Orthorhombic MnCoAlIn from first principles

This crystal was modelled from MnFeAl2 (P4/mmm; itself made from FeAl by substitution) by replacing Fe by Co, then replacing 50% of the Al by In in an ordered pattern.

How was it computed?
VASP relaxed the cell in PBE, with PBE PAW potentials (Al, Mn_pv, Co, In_d), a 500 eV cutoff, Gaussian smearing of 0.1 eV. That geometry also served for r2SCAN (VASP). A copy was also relaxed with the machine-learned potential PET-OMat-S.

Computing times, on virtual CPUs of a shared server
Method | k-points | One run
PBE (VASP) | 8×8×8 | 4 min on 8 CPUs
r2SCAN (VASP) | 8×8×8 | 11 min on 16 CPUs
PET-OMat-S | n/a | under 1 s on 1 CPU
One run is the wall time to compute the 8-atom cell from scratch, at fixed geometry with those k-points, plus any analysis of its bands, orbitals and charges, which differs between methods.

The formation energy's elemental references include antiferromagnetic fcc Mn. Bulk MnCoAlIn was computed with parallel spins. At its relaxed geometry under PBE, one antiparallel start ends about 75 meV per magnetic atom higher, and no other order was tried.

Where are the atoms?
The crystal is orthorhombic (Imma). Its primitive cell in extended XYZ format, in Å:
8
Lattice="-4.442 0.2954 2.9365 0.2954 -4.442 2.9365 4.442 -0.2954 2.9365" pbc="T T T"
In 0.148 -2.221 5.873
In 2.221 -0.148 2.936
Al 0.148 -2.221 2.936
Al -2.221 0.148 2.936
Mn 0 0 1.468
Mn 0 0 4.405
Co 2.369 -2.369 4.405
Co -2.073 -2.073 4.405

What is known of its stability?
At 0 K, PET-OMat-S finds it unstable, with imaginary vibration at the zone centre (down to 61i cm⁻¹). In PBE it is unstable against its elements.

What does the calculation predict?
Method | Formation energy (eV/atom) | Spin moment per atom (μB) | Volume per atom (Å³) | Bulk modulus (GPa)
PBE | 0.024 | 0.63 | 14.42 | n/a
PET-OMat-S | −0.002 | n/a | 14.41 | 109
r2SCAN | n/a | 1.11 | n/a | n/a

It has no band gap in PBE, and the states at the Fermi level are mainly Co d and Mn d.